Crystal record: Hf2FeRh (P4/mmm)

Hf2FeRh was built from Hf2MnRh (P4/mmm) by replacing Mn by Fe.

How was it computed?
Our DFT code relaxed the cell in r2SCAN, with our DFT code's soft PAW datasets, plane waves to 500 eV, Gaussian smearing of 0.1 eV. That geometry also served for PBEsol+SOC (VASP). A copy was also relaxed with PBEsol (our DFT code).

Computing times, on virtual CPUs of a shared Intel Xeon server
Method | k-points | One run
r2SCAN (our DFT code) | 12×12×6 | 2.1 min on 4 CPUs
PBEsol (our DFT code) | 12×12×6 | 3.4 min on 2 CPUs
PBEsol+SOC (VASP) | 12×12×6 | not given
MGGAC (VASP) | 12×12×6 | not given
r2SCAN+rVV10 (our DFT code) | 12×12×6 | 2.6 min on 2 CPUs
One run is the wall time to compute the 4-atom cell from scratch, at fixed geometry with those k-points, plus any analysis of its bands, orbitals and charges, which differs between methods.

r2SCAN tends to overstate a metal's moments. The density of states is a broadened average over interpolated bands, and can be 20% or more from the value at the Fermi level itself. Bulk Hf2FeRh was computed with parallel spins. At its relaxed geometry under PBEsol, one antiparallel start ends about 20 meV per magnetic atom higher, and no other order was tried. That test may not hold for r2SCAN, which finds much larger moments.

Where are the atoms?
{"space_group": "P4/mmm (No. 123)", "abc_angstrom": [3.195, 3.195, 6.443], "angles": [90, 90, 90], "sites": [["Fe", "1c", 0.5, 0.5, 0], ["Rh", "1d", 0.5, 0.5, 0.5], ["Hf", "2g", 0, 0, 0.2396]]}

What is known of its stability?
At 0 K, r2SCAN finds no imaginary vibration at the zone centre.

What does the calculation predict?
Property | r2SCAN | PBEsol | PBEsol+SOC
Formation energy (eV/atom) | −0.559 | −0.598 | n/a
Spin moment per atom (μB) | 0.21 | 0.16 | 0.17
Volume per atom (Å³) | 16.44 | 15.95 | n/a
Bulk modulus (GPa) | n/a | 185 | n/a
Density of states at E_F (states/eV per atom) | 0.51 | 0.63 | 0.64
Highest phonon at Γ (cm⁻¹) | 211 | 211 | n/a

It has no band gap in r2SCAN, and the states at the Fermi level are mainly Hf d, Rh d and Fe d.